Crystal record: VPt2S6 (C2/m)

VPt2S6 was derived from VPt2Se6 (C2/m; itself made from PtSe2 by substitution) by replacing Se by S.

Structure relaxed by PBE+D3(BJ) in the program VASP. Relaxed separately: r2SCAN+rVV10 (VASP).

Computing times, on virtual CPUs of a shared server
Method | k-points | One run
PBE+D3(BJ) (VASP) | 8×6×8 | 3 min on 8 CPUs
r2SCAN+rVV10 (VASP) | 8×6×8 | 9.2 min on 16 CPUs
One run is the wall time to compute the 9-atom cell from scratch, at fixed geometry with those k-points, plus any analysis of its bands, orbitals and charges, which differs between methods.

The density of states is a broadened average over interpolated bands, and can be 20% or more from the value at the Fermi level itself. The formation energy's elemental references include the S8 molecule. The spins were started parallel, and another order may lie lower.

Monoclinic, C2/m (No. 12), with a = 18.043 Å, b = 3.477 Å, c = 4.991 Å, β = 90.0°
V 2b (0, 1/2, 0)
S 4i (0.7230, 0, 0.251), 4i (0.3896, 0, 0.259), 4i (0.0528, 0, 0.268)
Pt 4i (0.1648, 0, 0.002)

Property | Method and value
Formation energy (eV/atom) | PBE+D3(BJ) gives −0.550
Spin moment per atom (μB) | PBE+D3(BJ) gives 0.13, r2SCAN+rVV10 gives 0.13
Volume per atom (Å³) | PBE+D3(BJ) gives 17.39, r2SCAN+rVV10 gives 18.35
Density of states at E_F (states/eV per atom) | PBE+D3(BJ) gives 0.44, r2SCAN+rVV10 gives 0.40

It has no band gap in PBE+D3(BJ), and the states at the Fermi level are mainly V d and S p. Local-orbital LDA in the program SIESTA disagrees on the formation energy, giving −0.792 eV/atom.